Ca2H3F (Pmc21)

This crystal was derived from CaF2 (Pnma) by replacing 75% of the F by H in an ordered pattern.

How was it computed?
The geometry is from HSE06 (VASP, 520 eV cutoff) under symmetry constraints. Values from r2SCAN (VASP) and the machine-learned potential SevenNet-l3i5+D3(BJ) follow a separate relaxation.

Computing times, on virtual CPUs of a shared Intel Xeon server
Method | k-points | One run
HSE06 (VASP) | 3×5×3 | 3.8 min on 12 CPUs
r2SCAN (VASP) | 5×8×4 | 4.5 min on 2 CPUs
SCAN (VASP) | 5×8×4 | 17 min on 1 CPU
DD-RSH-CAM (VASP) | 3×4×2 | 4.4 min on 8 CPUs
HSE06+BSE (VASP) | 4×6×3 | 15 min on 16 CPUs
SevenNet-l3i5+D3(BJ) | n/a | 1.1 s on 1 CPU
One run is the wall time to compute the 12-atom cell from scratch, at fixed geometry with those k-points, plus any analysis of its bands, orbitals and charges, which differs between methods. One run of DD-RSH-CAM (VASP) leaves out the run for its permittivity. Semilocal runs correct the energies, forces and stresses of HSE06 (VASP) for a coarse k-mesh, and a single run's time leaves them out. The time of a method with +BSE in its name includes its semilocal bands and screening, but not the run whose gap it borrows.

The HSE06 k-mesh is coarse, which can put its gap about 0.05 eV off.

What does the calculation predict?
Property | Method and value
Band gap (eV) | HSE06 gives 4.88, r2SCAN gives 4.22
Formation energy (eV/atom) | HSE06 gives −1.448, r2SCAN gives −1.543, SevenNet-l3i5+D3(BJ) gives −1.430
Volume per atom (Å³) | HSE06 gives 12.39, r2SCAN gives 12.29, SevenNet-l3i5+D3(BJ) gives 11.99
Bulk modulus (GPa) | SevenNet-l3i5+D3(BJ) gives 55
Harmonic-mean electron mass (m_e) | r2SCAN gives 1.530

In HSE06 the gap is indirect; the valence edge is mainly H s. Excitons were added by the Bethe-Salpeter equation (HSE06+BSE, in VASP), on PBEsol bands moved rigidly to the gap of HSE06. In tests, such excitons' binding energies lay up to 35% above those of published calculations. The ions are held still. In a polar crystal their screening weakens the real binding, at times severalfold if it is well under 1 eV. The equation's k-mesh and limited bands can put its refractive index 5% off, or 10% near the absorption edge. HSE06's gap is often 1 to 3 eV too narrow in a wide-gap crystal, and about 1 eV in a thin film, which puts the excitons too low by as much, and an index up to 15% too high. In HSE06+BSE, the lowest direct exciton's binding energy is 0.82 eV, the lowest bright exciton's energy is 4.37 eV and the mean refractive index at 589 nm is 2.15. The binding energy counts from the smallest direct gap, and that exciton is bright.

What is known of its stability?
At 0 K, SevenNet-l3i5+D3(BJ) finds no imaginary vibration in a supercell of 24 atoms. Its HSE06 energy of mixing from CaF2 and CaH2 in the Pnma structure is +17 meV/atom.

Where are the atoms?
The crystal is orthorhombic (Pmc21). Its primitive cell in POSCAR format:
Ca2H3F
1.0
5.9812 0 0
0 3.6127 0
0 0 6.8796
H F Ca
6 2 4
Direct
0.8542 0.25 0.9242
0.3542 0.25 0.5758
0.9825 0.25 0.3412
0.0264 0.75 0.6772
0.5264 0.75 0.8228
0.4825 0.25 0.1588
0.1414 0.75 0.0766
0.6414 0.75 0.4234
0.7402 0.25 0.6105
0.2553 0.75 0.3965
0.7553 0.75 0.1035
0.2402 0.25 0.8895